Monoclinic Sr2Tl3GaP4 from first principles

This crystal was built from SrIn2P2 (R-3m) by replacing In by Ga, then replacing 75% of the Ga by Tl in an ordered pattern.

The DFT code relaxed the cell in r2SCAN, with the DFT code's soft PAW datasets, plane waves to 500 eV, Gaussian smearing of 0.1 eV. A copy was also relaxed with PBEsol, the machine-learned potential PET-MAD-S 1.6 and the hybrid HSE06.

Computing times, on virtual CPUs of a shared AMD EPYC server
Method | k-points | One run
r2SCAN | 9×5×9 | 2 min on 2 CPUs
PBEsol | 9×5×9 | 3.4 min on 1 CPU
HSE06 | 9×5×9 | 90 s on 16 CPUs
PET-MAD-S 1.6 | n/a | under 1 s on 1 CPU
One run is the wall time to compute the 10-atom cell from scratch, at fixed geometry with those k-points, plus any analysis of its bands, orbitals and charges, which differs between methods.

The formation energy's elemental references include orthorhombic P.

data_Sr2Tl3GaP4
_symmetry_space_group_name_H-M 'Cm'
_symmetry_Int_Tables_number 8
_cell_length_a 17.942
_cell_length_b 4.136
_cell_length_c 7.189
_cell_angle_alpha 90
_cell_angle_beta 97.87
_cell_angle_gamma 90
loop_
_atom_site_label
_atom_site_fract_x
_atom_site_fract_y
_atom_site_fract_z
P1 0.3841 0 0.1435
P2 0.8907 0 0.6133
P3 0.6045 0 0.8796
P4 0.1083 0 0.3597
Sr1 0.9956 0 0.0001
Sr2 0.505 0 0.4985
Tl1 0.1648 0 0.7213
Tl2 0.6864 0 0.2324
Ga1 0.8377 0 0.2851
Tl3 0.3228 0 0.7666

Sr has 6 P at 3.04 to 3.15 Å.

At 0 K, r2SCAN finds no imaginary vibration at the zone centre. Its r2SCAN energy of mixing from SrGa2P2 and SrTl2P2 in the R-3m structure is +11 meV/atom.

Method | Formation energy (eV/atom) | Volume per atom (Å³) | Bulk modulus (GPa)
r2SCAN | −0.546 | 26.42 | n/a
PBEsol | −0.440 | 25.69 | n/a
PET-MAD-S 1.6 | −0.558 | 26.51 | 51
HSE06 | −0.495 | 26.22 | n/a

It has no band gap in r2SCAN.